Crystal record: Ti4S7Se (Cm)

This crystal was built from Mo4S7Se (Cm; itself made from MoS2 by substitution) by replacing Mo by Ti.

The geometry is from PBE+D3(BJ) (VASP, 450 eV cutoff) under symmetry constraints.

Computing times, on virtual CPUs of a shared server
Method | k-points | One run
PBE+D3(BJ) (VASP) | 9×6×9 | 3.8 min on 6 CPUs
One run is the wall time to compute the 12-atom cell from scratch, at fixed geometry with those k-points, plus any analysis of its bands, orbitals and charges, which differs between methods.

The density of states is a broadened average over interpolated bands, and can be 20% or more from the value at the Fermi level itself. The orbitals' densities at the program's own Fermi level add up to more than the PBE+D3(BJ) density of states. Two such values in three are over 10% too low, and some by half. The formation energy's elemental references include the S8 molecule.

Property | PBE+D3(BJ)
Formation energy (eV/atom) | −1.226
Volume per atom (Å³) | 18.65
Density of states within 0.4 eV of E_F (states/eV per atom) | 0.37

It has no band gap in PBE+D3(BJ), and the states at the Fermi level are mainly Ti d and S p. The tight-binding model GFN1-xTB has no result, as it relaxes the crystal to another structure.

The crystal is monoclinic (Cm). Its primitive cell in POSCAR format:
Ti4S7Se
1.0
0 3.3243 0
-1.1679 0 5.6367
10.8729 -1.6621 5.1796
S Se Ti
7 1 4
Direct
0.69 0.9762 0.3799
0.3089 0.0224 0.6178
0.5625 0.1057 0.1249
0.4372 0.8962 0.8744
0.1894 0.4793 0.3789
0.8105 0.5246 0.621
0.0616 0.6047 0.1232
0.9437 0.387 0.8874
0.8736 0.7959 0.7473
0.127 0.2073 0.254
0.3708 0.2917 0.7416
0.6248 0.709 0.2496